Relaxed structures: Li3VO4

In Li3VO4, every V atom was replaced by P, Nb or Bi. Each began in the structure of Li3VO4, and the atoms and the lattice relaxed within its symmetry.

Li3VO4 (I-42m), relaxed in PBEsol (VASP):
{"group": "I-42m", "cell": {"a": 4.419, "c": 8.618}, "sites": [["Li", "2a", 0, 0, 0], ["Li", "4d", 0, 0.5, 0.25], ["O", "8i", 0.2245, 0.2245, 0.615], ["V", "2b", 0, 0, 0.5]]}

Li3VO4 (I-42m), relaxed in r2SCAN-L (VASP):
{"group": "I-42m", "cell": {"a": 4.386, "c": 8.688}, "sites": [["Li", "2a", 0, 0, 0], ["Li", "4d", 0, 0.5, 0.25], ["O", "8i", 0.2264, 0.2264, 0.6153], ["V", "2b", 0, 0, 0.5]]}

Li3VO4 (I-42m), relaxed in HSE06 (VASP):
{"group": "I-42m", "cell": {"a": 4.425, "c": 8.624}, "sites": [["Li", "2a", 0, 0, 0], ["Li", "4d", 0, 0.5, 0.25], ["O", "8i", 0.2225, 0.2225, 0.6142], ["V", "2b", 0, 0, 0.5]]}

Li3PO4 (I-42m), relaxed in r2SCAN-L (VASP):
{"group": "I-42m", "cell": {"a": 4.295, "c": 8.214}, "sites": [["Li", "2a", 0, 0, 0], ["Li", "4d", 0, 0.5, 0.25], ["O", "8i", 0.2081, 0.2081, 0.6095], ["P", "2b", 0, 0, 0.5]]}

Li3NbO4 (I-42m), relaxed in r2SCAN-L (VASP):
{"group": "I-42m", "cell": {"a": 4.493, "c": 8.889}, "sites": [["Li", "2a", 0, 0, 0], ["Li", "4d", 0, 0.5, 0.25], ["Nb", "2b", 0, 0, 0.5], ["O", "8i", 0.2392, 0.2392, 0.6206]]}

Li3BiO4 (I-42m), relaxed in r2SCAN (VASP):
{"group": "I-42m", "cell": {"a": 4.565, "c": 9.102}, "sites": [["Bi", "2b", 0, 0, 0.5], ["Li", "2a", 0, 0, 0], ["Li", "4d", 0, 0.5, 0.25], ["O", "8i", 0.2456, 0.2456, 0.1278]]}

Li3BiO4 (I-42m), relaxed in r2SCAN-L (VASP):
{"group": "I-42m", "cell": {"a": 4.591, "c": 8.975}, "sites": [["Bi", "2b", 0, 0, 0.5], ["Li", "2a", 0, 0, 0], ["Li", "4d", 0, 0.5, 0.25], ["O", "8i", 0.2442, 0.2442, 0.1291]]}

Li3BiO4 (I-42m), relaxed in HSE06 (VASP):
{"group": "I-42m", "cell": {"a": 4.576, "c": 9.123}, "sites": [["Bi", "2b", 0, 0, 0.5], ["Li", "2a", 0, 0, 0], ["Li", "4d", 0, 0.5, 0.25], ["O", "8i", 0.2487, 0.2487, 0.1261]]}

Li3NbO4 (I-42m), held on the lattice of Li3VO4, relaxed in PBEsol (VASP):
{"group": "I-42m", "cell": {"a": 4.419, "c": 8.618}, "sites": [["Li", "2a", 0, 0, 0], ["Li", "4d", 0, 0.5, 0.25], ["Nb", "2b", 0, 0, 0.5], ["O", "8i", 0.2422, 0.2422, 0.6223]]}

Li3NbO4 (I-42m), held on the lattice of Li3VO4, relaxed in r2SCAN (VASP):
{"group": "I-42m", "cell": {"a": 4.415, "c": 8.62}, "sites": [["Li", "2a", 0, 0, 0], ["Li", "4d", 0, 0.5, 0.25], ["Nb", "2b", 0, 0, 0.5], ["O", "8i", 0.2428, 0.2428, 0.6224]]}

Li3NbO4 (I-42m), held on the lattice of Li3VO4, relaxed in r2SCAN-L (VASP):
{"group": "I-42m", "cell": {"a": 4.386, "c": 8.688}, "sites": [["Li", "2a", 0, 0, 0], ["Li", "4d", 0, 0.5, 0.25], ["Nb", "2b", 0, 0, 0.5], ["O", "8i", 0.2442, 0.2442, 0.6226]]}

Li3NbO4 (I-42m), held on the lattice of Li3VO4, relaxed in HSE06 (VASP):
{"group": "I-42m", "cell": {"a": 4.425, "c": 8.624}, "sites": [["Li", "2a", 0, 0, 0], ["Li", "4d", 0, 0.5, 0.25], ["Nb", "2b", 0, 0, 0.5], ["O", "8i", 0.2406, 0.2406, 0.6216]]}
